Crystal record: PbSnS3 (P4/mbm)

This crystal was modelled from CaZrO3 (P4/mbm) by replacing Zr by Sn, then replacing Ca by Pb, then replacing O by S.

How was it computed?
The geometry is from r2SCAN (VASP, 520 eV cutoff) under symmetry constraints. Single-point runs followed with the hybrid HSE06 (VASP). Values from PBEsol (VASP) follow a separate relaxation.

Computing times, on virtual CPUs of a shared AMD EPYC server
Method | k-points | One run
r2SCAN (VASP) | 5×5×7 | not given
r2SCAN (GPAW) | 5×5×7 | 5.7 min on 8 CPUs
PBEsol (VASP) | 5×5×7 | not given
rSCAN (VASP) | 5×5×7 | not given
LC-ωPBE (VASP) | 3×3×4 | not given
HSE06 (VASP) | 3×3×4 | not given
One run is the wall time to compute the 10-atom cell from scratch, at fixed geometry with those k-points, plus any analysis of its bands, orbitals and charges, which differs between methods.

A machine-learned potential finds that this structure, once disturbed, distorts and gains at least 95 meV per atom. Spin-orbit coupling is left out of the properties listed below, though the crystal holds Pb. The formation energy's elemental references include the S8 molecule.

Where are the atoms?
The crystal is tetragonal (P4/mbm). Its primitive cell in fractional coordinates:
a, b, c = 6.744, 6.744, 5.242 Å; α, β, γ = 90°, 90°, 90°
S 0 0 0.5
S 0.5 0.5 0.5
S 0.1696 0.6696 0
S 0.8304 0.3304 0
S 0.3304 0.1696 0
S 0.6696 0.8304 0
Pb 0 0.5 0.5
Pb 0.5 0 0.5
Sn 0 0 0
Sn 0.5 0.5 0

What does the calculation predict?
Method | Band gap (eV) | Formation energy (eV/atom) | Volume per atom (Å³)
r2SCAN | 0.22 | −0.365 | 23.84
HSE06 | 0.56 | n/a | n/a
PBEsol | 0.04 | −0.285 | 23.34

LC-ωPBE typically makes a semiconductor's gap 4.5 eV too wide. The hybrid LC-ωPBE in the program VASP disagrees on the band gap, giving 4.66 eV.

What has been measured?
A sample of this composition has been made, with a cell that fits Pnma (quoted by Paar et al., 2000).

What is known of its stability?
At 0 K, the machine-learned potential MACE-MPA-0 finds it unstable, with imaginary vibration at the zone centre (down to 103i cm⁻¹).